Relaxed structures: Mg2LaRh

In Mg2LaRh, every Mg atom was replaced by Li, Ag or Cd. Each began in the structure of Mg2LaRh, and the atoms and the lattice relaxed within its symmetry.

Mg2LaRh (Cmcm), relaxed in r2SCAN (GPAW) (doubtful: it relaxed to a cell whose proportions differ from the given one's by over 8%):
{"group": "Cmcm", "cell": {"a": 4.366, "b": 10.318, "c": 8.208}, "sites": [["La", "4c", 0, 0.0559, 0.75], ["Mg", "8f", 0, 0.3412, 0.5547], ["Rh", "4c", 0, 0.2104, 0.25]]}

Cd2LaRh (Cmcm), relaxed in r2SCAN (GPAW):
{"group": "Cmcm", "cell": {"a": 4.188, "b": 9.873, "c": 8.778}, "sites": [["Cd", "8f", 0, 0.3515, 0.5414], ["La", "4c", 0, 0.0613, 0.75], ["Rh", "4c", 0, 0.2109, 0.25]]}

Cd2LaRh (Cmcm), held on the lattice of Mg2LaRh, relaxed in PBEsol (Quantum ESPRESSO):
{"group": "Cmcm", "cell": {"a": 4.042, "b": 10.306, "c": 8.597}, "sites": [["Cd", "8f", 0, 0.354, 0.5472], ["La", "4c", 0, 0.0686, 0.75], ["Rh", "4c", 0, 0.225, 0.25]]}
